Relaxed structures: Cs2SnGeBr6

In Cs2SnGeBr6, a fraction x of the Br atoms was replaced by Cl. Every composition used one cell of 10 atoms with 6 of these sites, and the atoms and the lattice relaxed.

Cs2SnGeCl6 (P4/mmm), unstable to distortion according to a learned potential, relaxed in PBEsol (VASP):
{"group": "P4/mmm", "cell": {"a": 5.372, "c": 10.737}, "sites": [["Cl", "2e", 0, 0.5, 0.5], ["Cl", "2f", 0, 0.5, 0], ["Cl", "2h", 0.5, 0.5, 0.2593], ["Cs", "2g", 0, 0, 0.2599], ["Ge", "1d", 0.5, 0.5, 0.5], ["Sn", "1c", 0.5, 0.5, 0]]}
